Relaxed structures: LiScNiSi

In LiScNiSi, every Sc atom was replaced by La or Lu. Each began in the structure of LiScNiSi, and the atoms and the lattice relaxed within its symmetry.

LiScNiSi (F-43m), relaxed in r2SCAN (our DFT code):
{"group": "F-43m", "cell": {"a": 5.938}, "sites": [["Li", "4a", 0, 0, 0], ["Ni", "4b", 0, 0, 0.5], ["Sc", "4c", 0.25, 0.25, 0.25], ["Si", "4d", 0.25, 0.25, 0.75]]}

LiScNiSi (F-43m), relaxed in LDA (GPAW):
{"group": "F-43m", "cell": {"a": 5.847}, "sites": [["Li", "4a", 0, 0, 0], ["Ni", "4b", 0, 0, 0.5], ["Sc", "4c", 0.25, 0.25, 0.25], ["Si", "4d", 0.25, 0.25, 0.75]]}

LiScNiSi (F-43m), relaxed in SCAN (GPAW):
{"group": "F-43m", "cell": {"a": 5.94}, "sites": [["Li", "4a", 0, 0, 0], ["Ni", "4b", 0, 0, 0.5], ["Sc", "4c", 0.25, 0.25, 0.25], ["Si", "4d", 0.25, 0.25, 0.75]]}

LiScNiSi (F-43m), relaxed in B3LYP (our DFT code):
{"group": "F-43m", "cell": {"a": 5.992}, "sites": [["Li", "4a", 0, 0, 0], ["Ni", "4b", 0, 0, 0.5], ["Sc", "4c", 0.25, 0.25, 0.25], ["Si", "4d", 0.25, 0.25, 0.75]]}

LiLaNiSi (F-43m), unstable to distortion according to a learned potential, relaxed in PBEsol (our DFT code):
{"group": "F-43m", "cell": {"a": 6.421}, "sites": [["La", "4c", 0.25, 0.25, 0.25], ["Li", "4a", 0, 0, 0], ["Ni", "4b", 0, 0, 0.5], ["Si", "4d", 0.25, 0.25, 0.75]]}

LiLaNiSi (F-43m), unstable to distortion according to a learned potential, relaxed in HSE06 (our DFT code):
{"group": "F-43m", "cell": {"a": 6.476}, "sites": [["La", "4c", 0.25, 0.25, 0.25], ["Li", "4a", 0, 0, 0], ["Ni", "4b", 0, 0, 0.5], ["Si", "4d", 0.25, 0.25, 0.75]]}

LiLaNiSi (F-43m), unstable to distortion according to a learned potential, relaxed in B3LYP (our DFT code):
{"group": "F-43m", "cell": {"a": 6.575}, "sites": [["La", "4c", 0.25, 0.25, 0.25], ["Li", "4a", 0, 0, 0], ["Ni", "4b", 0, 0, 0.5], ["Si", "4d", 0.25, 0.25, 0.75]]}

LiLuNiSi (F-43m), relaxed in PBEsol (our DFT code):
{"group": "F-43m", "cell": {"a": 6.057}, "sites": [["Li", "4a", 0, 0, 0], ["Lu", "4c", 0.25, 0.25, 0.25], ["Ni", "4b", 0, 0, 0.5], ["Si", "4d", 0.25, 0.25, 0.75]]}

LiLuNiSi (F-43m), relaxed in LDA (GPAW):
{"group": "F-43m", "cell": {"a": 5.997}, "sites": [["Li", "4a", 0, 0, 0], ["Lu", "4c", 0.25, 0.25, 0.25], ["Ni", "4b", 0, 0, 0.5], ["Si", "4d", 0.25, 0.25, 0.75]]}

LiLuNiSi (F-43m), relaxed in SCAN (GPAW):
{"group": "F-43m", "cell": {"a": 6.069}, "sites": [["Li", "4a", 0, 0, 0], ["Lu", "4c", 0.25, 0.25, 0.25], ["Ni", "4b", 0, 0, 0.5], ["Si", "4d", 0.25, 0.25, 0.75]]}

LiLuNiSi (F-43m), relaxed in HSE06 (our DFT code):
{"group": "F-43m", "cell": {"a": 6.113}, "sites": [["Li", "4a", 0, 0, 0], ["Lu", "4c", 0.25, 0.25, 0.25], ["Ni", "4b", 0, 0, 0.5], ["Si", "4d", 0.25, 0.25, 0.75]]}

LiLuNiSi (F-43m), relaxed in B3LYP (our DFT code):
{"group": "F-43m", "cell": {"a": 6.177}, "sites": [["Li", "4a", 0, 0, 0], ["Lu", "4c", 0.25, 0.25, 0.25], ["Ni", "4b", 0, 0, 0.5], ["Si", "4d", 0.25, 0.25, 0.75]]}

LiLuNiSi (F-43m), held on the lattice of LiScNiSi, spin-polarized, relaxed in r2SCAN (our DFT code):
{"group": "F-43m", "cell": {"a": 5.938}, "sites": [["Li", "4a", 0, 0, 0], ["Lu", "4c", 0.25, 0.25, 0.25], ["Ni", "4b", 0, 0, 0.5], ["Si", "4d", 0.25, 0.25, 0.75]]}

LiLuNiSi (F-43m), held on the lattice of LiScNiSi, spin-polarized, relaxed in PBEsol (our DFT code):
{"group": "F-43m", "cell": {"a": 5.905}, "sites": [["Li", "4a", 0, 0, 0], ["Lu", "4c", 0.25, 0.25, 0.25], ["Ni", "4b", 0, 0, 0.5], ["Si", "4d", 0.25, 0.25, 0.75]]}

LiLuNiSi (F-43m), held on the lattice of LiScNiSi, spin-polarized, relaxed in LDA (GPAW):
{"group": "F-43m", "cell": {"a": 5.847}, "sites": [["Li", "4a", 0, 0, 0], ["Lu", "4c", 0.25, 0.25, 0.25], ["Ni", "4b", 0, 0, 0.5], ["Si", "4d", 0.25, 0.25, 0.75]]}

LiLuNiSi (F-43m), held on the lattice of LiScNiSi, spin-polarized, relaxed in SCAN (GPAW):
{"group": "F-43m", "cell": {"a": 5.941}, "sites": [["Li", "4a", 0, 0, 0], ["Lu", "4c", 0.25, 0.25, 0.25], ["Ni", "4b", 0, 0, 0.5], ["Si", "4d", 0.25, 0.25, 0.75]]}
